Relaxed structures: In2Al2SeTe3

In In2Al2SeTe3, every In atom was replaced by Li, Au or Tl. Each began in the structure of In2Al2SeTe3, and the atoms and the lattice relaxed within its symmetry.

In2Al2SeTe3 (P3m1), relaxed in rVV10 (our DFT code):
{"group": "P3m1", "cell": {"a": 4.183, "c": 17.306}, "sites": [["Al", "1b", "1/3", "2/3", 0.1633], ["Al", "1c", "2/3", "1/3", 0.8408], ["In", "1b", "1/3", "2/3", 0.3185], ["In", "1c", "2/3", "1/3", 0.6854], ["Se", "1b", "1/3", "2/3", 0.8975], ["Te", "1b", "1/3", "2/3", 0.5978], ["Te", "1c", "2/3", "1/3", 0.0903], ["Te", "1c", "2/3", "1/3", 0.4064]]}

In2Al2SeTe3 (P3m1), relaxed in r2SCAN+rVV10 (VASP):
{"group": "P3m1", "cell": {"a": 4.105, "c": 17.416}, "sites": [["Al", "1b", "1/3", "2/3", 0.1646], ["Al", "1c", "2/3", "1/3", 0.8395], ["In", "1b", "1/3", "2/3", 0.3168], ["In", "1c", "2/3", "1/3", 0.6872], ["Se", "1b", "1/3", "2/3", 0.8952], ["Te", "1b", "1/3", "2/3", 0.6012], ["Te", "1c", "2/3", "1/3", 0.0925], ["Te", "1c", "2/3", "1/3", 0.403]]}

In2Al2SeTe3 (P3m1), relaxed in vdW-DF (SIESTA):
{"group": "P3m1", "cell": {"a": 4.261, "c": 18.15}, "sites": [["Al", "1b", "1/3", "2/3", 0.165], ["Al", "1c", "2/3", "1/3", 0.8387], ["In", "1b", "1/3", "2/3", 0.3149], ["In", "1c", "2/3", "1/3", 0.6887], ["Se", "1b", "1/3", "2/3", 0.8934], ["Te", "1b", "1/3", "2/3", 0.6051], ["Te", "1c", "2/3", "1/3", 0.0954], ["Te", "1c", "2/3", "1/3", 0.3988]]}

Li2Al2SeTe3 (P3m1), unstable to distortion according to a learned potential, relaxed in r2SCAN+rVV10 (VASP):
{"group": "P3m1", "cell": {"a": 3.905, "c": 16.902}, "sites": [["Al", "1b", "1/3", "2/3", 0.1665], ["Al", "1c", "2/3", "1/3", 0.8377], ["Li", "1b", "1/3", "2/3", 0.3331], ["Li", "1c", "2/3", "1/3", 0.6708], ["Se", "1b", "1/3", "2/3", 0.9031], ["Te", "1b", "1/3", "2/3", 0.5719], ["Te", "1c", "2/3", "1/3", 0.0851], ["Te", "1c", "2/3", "1/3", 0.4318]]}

Au2Al2SeTe3 (P3m1), unstable to distortion according to a learned potential, relaxed in r2SCAN+rVV10 (VASP) (doubtful: it relaxed to a cell whose proportions differ from the given one's by over 8%):
{"group": "P3m1", "cell": {"a": 4.14, "c": 15.295}, "sites": [["Al", "1b", "1/3", "2/3", 0.1838], ["Al", "1c", "2/3", "1/3", 0.8206], ["Au", "1b", "1/3", "2/3", 0.3409], ["Au", "1c", "2/3", "1/3", 0.6636], ["Se", "1b", "1/3", "2/3", 0.8838], ["Te", "1b", "1/3", "2/3", 0.5894], ["Te", "1c", "2/3", "1/3", 0.1032], ["Te", "1c", "2/3", "1/3", 0.4147]]}

Tl2Al2SeTe3 (P3m1), relaxed in r2SCAN+rVV10 (VASP):
{"group": "P3m1", "cell": {"a": 4.129, "c": 17.325}, "sites": [["Al", "1b", "1/3", "2/3", 0.1641], ["Al", "1c", "2/3", "1/3", 0.8402], ["Se", "1b", "1/3", "2/3", 0.8945], ["Te", "1b", "1/3", "2/3", 0.5977], ["Te", "1c", "2/3", "1/3", 0.0926], ["Te", "1c", "2/3", "1/3", 0.4067], ["Tl", "1b", "1/3", "2/3", 0.3155], ["Tl", "1c", "2/3", "1/3", 0.6887]]}

Tl2Al2SeTe3 (P3m1), relaxed in vdW-DF (SIESTA):
{"group": "P3m1", "cell": {"a": 4.306, "c": 18.143}, "sites": [["Al", "1b", "1/3", "2/3", 0.1628], ["Al", "1c", "2/3", "1/3", 0.8414], ["Se", "1b", "1/3", "2/3", 0.8936], ["Te", "1b", "1/3", "2/3", 0.602], ["Te", "1c", "2/3", "1/3", 0.0943], ["Te", "1c", "2/3", "1/3", 0.4023], ["Tl", "1b", "1/3", "2/3", 0.3133], ["Tl", "1c", "2/3", "1/3", 0.6904]]}

Li2Al2SeTe3 (P3m1), held on the lattice of In2Al2SeTe3, relaxed in rVV10 (our DFT code):
{"group": "P3m1", "cell": {"a": 4.185, "c": 17.301}, "sites": [["Al", "1b", "1/3", "2/3", 0.2594], ["Al", "1c", "2/3", "1/3", 0.7453], ["Li", "1b", "1/3", "2/3", 0.4516], ["Li", "1c", "2/3", "1/3", 0.5507], ["Se", "1b", "1/3", "2/3", 0.8167], ["Te", "1b", "1/3", "2/3", 0.6167], ["Te", "1c", "2/3", "1/3", 0.1753], ["Te", "1c", "2/3", "1/3", 0.3842]]}

Li2Al2SeTe3 (P3m1), held on the lattice of In2Al2SeTe3, relaxed in r2SCAN+rVV10 (VASP):
{"group": "P3m1", "cell": {"a": 4.106, "c": 17.413}, "sites": [["Al", "1b", "1/3", "2/3", 0.2649], ["Al", "1c", "2/3", "1/3", 0.7389], ["Li", "1b", "1/3", "2/3", 0.4531], ["Li", "1c", "2/3", "1/3", 0.55], ["Se", "1b", "1/3", "2/3", 0.8101], ["Te", "1b", "1/3", "2/3", 0.6165], ["Te", "1c", "2/3", "1/3", 0.1817], ["Te", "1c", "2/3", "1/3", 0.3849]]}
